Relaxed structures: NaMgBN2

A uniaxial stress strained NaMgBN2 along [001]. Positive strain is tensile. The atoms and the rest of the lattice relaxed, so that the only stress is the imposed one.

NaMgBN2 (I-4m2), -0.75% uniaxial strain along [001], relaxed in r2SCAN:
{"group": "I-4m2", "cell": {"a": 4.092, "c": 8.784}, "sites": [["B", "2d", 0, 0.5, 0.75], ["Mg", "2b", 0, 0, 0.5], ["N", "4f", 0, 0.5, 0.5976], ["Na", "2a", 0, 0, 0]]}

NaMgBN2 (I-4m2), -0.75% uniaxial strain along [001], relaxed in PBEsol:
{"group": "I-4m2", "cell": {"a": 4.103, "c": 8.766}, "sites": [["B", "2d", 0, 0.5, 0.75], ["Mg", "2b", 0, 0, 0.5], ["N", "4f", 0, 0.5, 0.5965], ["Na", "2a", 0, 0, 0]]}

NaMgBN2 (I-4m2), -1.5% uniaxial strain along [001], relaxed in r2SCAN:
{"group": "I-4m2", "cell": {"a": 4.103, "c": 8.718}, "sites": [["B", "2d", 0, 0.5, 0.75], ["Mg", "2b", 0, 0, 0.5], ["N", "4f", 0, 0.5, 0.5965], ["Na", "2a", 0, 0, 0]]}

NaMgBN2 (I-4m2), -1.5% uniaxial strain along [001], relaxed in PBEsol:
{"group": "I-4m2", "cell": {"a": 4.113, "c": 8.7}, "sites": [["B", "2d", 0, 0.5, 0.75], ["Mg", "2b", 0, 0, 0.5], ["N", "4f", 0, 0.5, 0.5954], ["Na", "2a", 0, 0, 0]]}

NaMgBN2 (I-4m2), -2.25% uniaxial strain along [001], relaxed in r2SCAN:
{"group": "I-4m2", "cell": {"a": 4.114, "c": 8.652}, "sites": [["B", "2d", 0, 0.5, 0.75], ["Mg", "2b", 0, 0, 0.5], ["N", "4f", 0, 0.5, 0.5954], ["Na", "2a", 0, 0, 0]]}

NaMgBN2 (I-4m2), -2.25% uniaxial strain along [001], relaxed in PBEsol:
{"group": "I-4m2", "cell": {"a": 4.124, "c": 8.634}, "sites": [["B", "2d", 0, 0.5, 0.75], ["Mg", "2b", 0, 0, 0.5], ["N", "4f", 0, 0.5, 0.5943], ["Na", "2a", 0, 0, 0]]}

NaMgBN2 (I-4m2), -2.25% uniaxial strain along [001], other dimensions held, relaxed in r2SCAN:
{"group": "I-4m2", "cell": {"a": 4.082, "c": 8.652}, "sites": [["B", "2d", 0, 0.5, 0.75], ["Mg", "2b", 0, 0, 0.5], ["N", "4f", 0, 0.5, 0.5956], ["Na", "2a", 0, 0, 0]]}

NaMgBN2 (I-4m2), -2.25% uniaxial strain along [001], other dimensions held, relaxed in PBEsol:
{"group": "I-4m2", "cell": {"a": 4.092, "c": 8.634}, "sites": [["B", "2d", 0, 0.5, 0.75], ["Mg", "2b", 0, 0, 0.5], ["N", "4f", 0, 0.5, 0.5945], ["Na", "2a", 0, 0, 0]]}
